Monoclinic CsRb2TlCl4 from first principles

CsRb2TlCl4 was built from CsK2TlCl4 (P2/m) by replacing K by Rb.

Method
We optimised the atoms and lattice with plane-wave r2SCAN in our DFT code, keeping the symmetry. For comparison we relaxed it with the hybrid HSE06 (VASP), PBEsol (our DFT code) and the machine-learned potential PET-OMat-S.

Computing times, on virtual CPUs of a shared AMD EPYC server
Method | k-points | One run
r2SCAN (our DFT code) | 4×6×4 | 67 s on 1 CPU
PBEsol (our DFT code) | 4×6×4 | 40 s on 1 CPU
HSE06 (VASP) | 2×4×2 | not given
HSE06 (our DFT code) | 2×4×2 | 60 s on 1 CPU
PET-OMat-S | n/a | under 1 s on 1 CPU
One run is the wall time to compute the 8-atom cell from scratch, at fixed geometry with those k-points, plus any analysis of its bands, orbitals and charges, which differs between methods. Semilocal runs correct the energies, forces and stresses of HSE06 (VASP) and HSE06 (our DFT code) for a coarse k-mesh, and a single run's time leaves them out.

Spin-orbit coupling is left out of the properties listed below, though the crystal holds Tl. The HSE06 k-mesh is coarse, which can put its gap about 0.05 eV off.

Structure
The crystal is monoclinic (P2/m). Its primitive cell in extended XYZ format, in Å:
8
Lattice="8.1531 0 -0.0021 0 4.7115 0 -2.7103 0 7.72" pbc="T T T"
Cl 0.084 0 5.775
Cl 5.359 0 1.943
Cl 1.449 2.356 1.998
Cl 3.993 2.356 5.72
Rb -1.355 2.356 3.86
Rb 2.721 0 3.859
Cs 0 0 0
Tl 4.077 2.356 -0.001

Cs has 6 Cl at 3.40 to 3.41 Å; Rb has 6 Cl at 3.26 to 3.37 Å; Tl has 6 Cl at 3.30 to 3.31 Å.

Properties
Property | r2SCAN | HSE06 | PBEsol | PET-OMat-S
Band gap (eV) | 4.57 | 5.19 | 4.02 | n/a
Formation energy (eV/atom) | −1.961 | −1.804 | −1.739 | −1.863
Volume per atom (Å³) | 37.06 | 37.86 | 35.60 | 38.47
Bulk modulus (GPa) | n/a | n/a | 17 | 14
Harmonic-mean electron mass (m_e) | 0.703 | 0.678 | 0.658 | n/a
Mean electronic permittivity | 2.60 | n/a | 2.82 | n/a
Shear modulus (GPa) | n/a | n/a | 8 | 7
Debye temperature from elasticity (K) | n/a | n/a | 145 | 139

In r2SCAN the gap is nearly direct; the valence edge is mainly Cl p and Tl s; the conduction edge is mainly Tl p.

Stability
At 0 K, r2SCAN finds no imaginary vibration at the zone centre.